Relaxed structures: FeCo2NiB2

Biaxial strain was applied to FeCo2NiB2 in the (100) plane. Positive strain is tensile. Indices refer to the conventional cell of the ordered crystal (Fmm2). The atoms and the rest of the lattice relaxed, so that the only stress is the imposed one.

FeCo2NiB2 (Fmm2), spin-polarized, relaxed in TPSS (VASP):
{"group": "Fmm2", "cell": {"a": 4.184, "b": 7.086, "c": 7.001}, "sites": [["B", "8b", 0.25, 0.25, 0.2505], ["Co", "8c", 0, 0.1656, 0.9982], ["Fe", "4a", 0, 0, 0.6676], ["Ni", "4a", 0, 0, 0.3349]]}

FeCo2NiB2 (Fmm2), -1% biaxial strain in the (100) plane, spin-polarized, relaxed in PBEsol (VASP):
{"group": "Fmm2", "cell": {"a": 4.205, "b": 6.98, "c": 6.88}, "sites": [["B", "8b", 0.25, 0.25, 0.2502], ["Co", "8c", 0, 0.1662, 0.9983], ["Fe", "4a", 0, 0, 0.669], ["Ni", "4a", 0, 0, 0.3338]]}

FeCo2NiB2 (Fmm2), -2% biaxial strain in the (100) plane, spin-polarized, relaxed in PBEsol (VASP):
{"group": "Fmm2", "cell": {"a": 4.254, "b": 6.91, "c": 6.811}, "sites": [["B", "8b", 0.25, 0.25, 0.2501], ["Co", "8c", 0, 0.1673, 0.9985], ["Fe", "4a", 0, 0, 0.6702], ["Ni", "4a", 0, 0, 0.3327]]}

FeCo2NiB2 (Fmm2), -3% biaxial strain in the (100) plane, spin-polarized, relaxed in PBEsol (VASP):
{"group": "Fmm2", "cell": {"a": 4.309, "b": 6.839, "c": 6.741}, "sites": [["B", "8b", 0.25, 0.25, 0.25], ["Co", "8c", 0, 0.1686, 0.9986], ["Fe", "4a", 0, 0, 0.6715], ["Ni", "4a", 0, 0, 0.3313]]}

FeCo2NiB2 (Fmm2), -3% biaxial strain in the (100) plane, spin-polarized, relaxed in TPSS (VASP):
{"group": "Fmm2", "cell": {"a": 4.331, "b": 6.875, "c": 6.791}, "sites": [["B", "8b", 0.25, 0.25, 0.25], ["Co", "8c", 0, 0.1687, 0.0016], ["Fe", "4a", 0, 0, 0.3284], ["Ni", "4a", 0, 0, 0.6685]]}

FeCo2NiB2 (Fmm2), -3% biaxial strain in the (100) plane, other dimensions held, spin-polarized, relaxed in PBEsol (VASP):
{"group": "Fmm2", "cell": {"a": 4.16, "b": 6.839, "c": 6.741}, "sites": [["B", "8b", 0.25, 0.25, 0.25], ["Co", "8c", 0, 0.1658, 0.9987], ["Fe", "4a", 0, 0, 0.6686], ["Ni", "4a", 0, 0, 0.334]]}
